SrCuSn3 (I4mm)

This crystal was modelled from SrCuGe3 (I4mm) by replacing Ge by Sn.

Our DFT code relaxed the cell in r2SCAN, with our DFT code's soft PAW datasets, plane waves to 500 eV, Gaussian smearing of 0.1 eV. A copy was also relaxed with the hybrid HSE06 (our DFT code).

Computing times, on virtual CPUs of a shared AMD EPYC server
Method | k-points | One run
r2SCAN (our DFT code) | 8×8×8 | 57 s on 1 CPU
OFR2 (VASP) | 8×8×8 | not given
rSCAN (VASP) | 8×8×8 | not given
HSE06 (our DFT code) | 7×7×7 | 52 s on 6 CPUs
One run is the wall time to compute the 5-atom cell from scratch, at fixed geometry with those k-points, plus any analysis of its bands, orbitals and charges, which differs between methods.

The plasma energy is the unscreened one, from the bands' slopes on the Fermi surface, which was sampled on a fine grid of its own, and not on the k-mesh. It is not the plasmon's energy, which is shifted by transitions between bands. Among metals that have been measured, Drude fits to optical data mostly come within 10% of such values for simple and noble metals. They are up to about 40% lower for transition metals and their compounds, and lower still for strongly correlated ones. The mean over directions is a root mean square, and can be far from the value in any one direction: here the values in the basal plane and along c differ by a factor of up to 2.7. The resistivity is only the part that phonons cause in a perfect, ordered crystal, by the Boltzmann equation with harmonic phonons and no thermal expansion. In tests, half of 74 compounds measured 1.1 to 2 times r2SCAN's value, or 1.2 to 2.1 times PBEsol's, in part from their defects. A quarter measured more, carbides often several times as much, and a few about a third less than was computed. The mean over directions is the inverse of the mean conductivity, and is near a polycrystal's value. HSE06 tends to make a metal's bands too wide and its moments too large, so a GGA is often nearer to measurement.

The crystal is tetragonal (I4mm). Its primitive cell in extended XYZ format, in Å:
5
Lattice="0 -4.8782 0 -4.8782 0 0 2.4391 -2.4391 -5.4404" pbc="T T T"
Cu -2.439 -2.439 -1.591
Sn 0 -4.878 -4.465
Sn -2.439 -4.878 -2.671
Sn 0 -2.439 -2.671
Sr -2.439 -2.439 -5.381

Property | Method and value
Formation energy (eV/atom) | r2SCAN gives −0.339, HSE06 gives −0.326
Volume per atom (Å³) | r2SCAN gives 25.89, HSE06 gives 26.17
Resistivity from phonons at 300 K (mean over directions), in μΩ cm | r2SCAN gives 19.8
Drude plasma energy (mean over directions), in eV | r2SCAN gives 5.10

It has no band gap in r2SCAN. It has none in HSE06 either.

At 0 K, r2SCAN finds no imaginary vibration in a supercell of 135 atoms.